Crystal record: Ba3AsBi (P63/mmc)

Ba3AsBi was derived from Ba3NBi (P63/mmc) by replacing N by As.

How was it computed?
The geometry is from PBE (VASP, 520 eV cutoff) under symmetry constraints. Single-point runs followed with r2SCAN (VASP).

Computing times, on virtual CPUs of a shared server
Method | k-points | One run
PBE (VASP) | 5×5×5 | 4.1 min on 2 CPUs
r2SCAN (VASP) | 5×5×5 | 5.8 min on 6 CPUs
One run is the wall time to compute the 10-atom cell from scratch, at fixed geometry with those k-points, plus any analysis of its bands, orbitals and charges, which differs between methods.

A machine-learned potential finds that this structure, once disturbed, distorts and gains at least 45 meV per atom. The density of states is a broadened average over interpolated bands, and can be 20% or more from the value at the Fermi level itself. The orbitals' densities at the program's own Fermi level add up to more than the PBE density of states. Two such values in three are over 10% too low, and some by half. Spin-orbit coupling is left out of the properties listed below, though the crystal holds Bi.

What does the calculation predict?
Property | PBE | r2SCAN
Band gap (eV) | 0.00 | 0.11
Formation energy (eV/atom) | −0.834 | n/a
Volume per atom (Å³) | 44.26 | n/a
Density of states at E_F (states/eV per atom) | 0.05 | n/a

It has no band gap in PBE, and the states at the Fermi level are mainly Ba d and As p. The machine-learned potential MACE-MPA-0 has no result, as it relaxes the crystal to another structure.

What is known of its stability?
At 0 K, PBE in the program Quantum ESPRESSO finds it unstable, with imaginary vibration at the zone centre (down to 31i cm⁻¹).

Where are the atoms?
The crystal is hexagonal (P63/mmc). Its primitive cell in extended XYZ format, in Å:
10
Lattice="8.255 0 0 -4.1275 7.149 0 0 0 7.4994" pbc="T T T"
As 0 0 0
As 0 0 3.75
Ba -1.988 5.914 1.875
Ba 4.128 4.678 5.625
Ba 2.14 1.235 5.625
Ba 6.115 1.235 5.625
Ba 1.988 5.914 1.875
Ba 0 2.471 1.875
Bi 0 4.766 5.625
Bi 4.128 2.383 1.875